Computed properties of Cu4PtAg4 (I4/mmm)

Cu4PtAg4 was built from Pd5Ag4 (I4/mmm) by replacing Pd by Pt, then replacing 80% of the Pt by Cu in an ordered pattern.

The geometry is from r2SCAN (VASP, 500 eV cutoff) under symmetry constraints. Values from PBEsol (Quantum ESPRESSO) and the machine-learned potential MACE-MPA-0 follow a separate relaxation.

Computing times, on virtual CPUs of a shared Intel Xeon server
Method | k-points | One run
r2SCAN (VASP) | 9×9×9 | not given
r2SCAN (GPAW) | 9×9×9 | 6.1 min on 8 CPUs
PBEsol (Quantum ESPRESSO) | 9×9×9 | not given
MACE-MPA-0 | n/a | under 1 s on 1 CPU
One run is the wall time to compute the 9-atom cell from scratch, at fixed geometry with those k-points, plus any analysis of its bands, orbitals and charges, which differs between methods.

The density of states is a broadened average over interpolated bands, and can be 20% or more from the value at the Fermi level itself.

The crystal is tetragonal (I4/mmm). Its primitive cell in POSCAR format:
Cu4PtAg4
1.0
-4.1949 4.1949 1.8657
4.1949 -4.1949 1.8657
4.1949 4.1949 -1.8657
Pt Cu Ag
1 4 4
Direct
0 0 0
0.3376 0.3376 0.6753
0.6624 0.6624 0.3247
0.3376 0.6624 0
0.6624 0.3376 0
0 0.325 0.325
0 0.675 0.675
0.325 0 0.325
0.675 0 0.675

At 0 K, MACE-MPA-0 finds no imaginary vibration in a supercell of 72 atoms. In r2SCAN it is unstable against its elements.

Method | Formation energy (eV/atom) | Volume per atom (Å³) | Bulk modulus (GPa) | Density of states within 0.4 eV of E_F (states/eV per atom)
r2SCAN | 0.039 | 14.59 | n/a | 0.27
PBEsol | 0.043 | 14.17 | n/a | 0.28
MACE-MPA-0 | 0.043 | 15.20 | 107 | n/a

It has no band gap in r2SCAN.